Relaxed structures: Cs2PuCl6

In Cs2PuCl6, a fraction x of the Cl atoms was replaced by Br. Every composition used one cell of 9 atoms with 6 of these sites, and the atoms and the lattice relaxed.

Cs2PuBr6 (P-3m1), spin-polarized, relaxed in HISS:
{"group": "P-3m1", "cell": {"a": 7.85, "c": 6.514}, "sites": [["Br", "6i", 0.1667, 0.3334, 0.2352], ["Cs", "2d", "1/3", "2/3", 0.7516], ["Pu", "1a", 0, 0, 0]]}
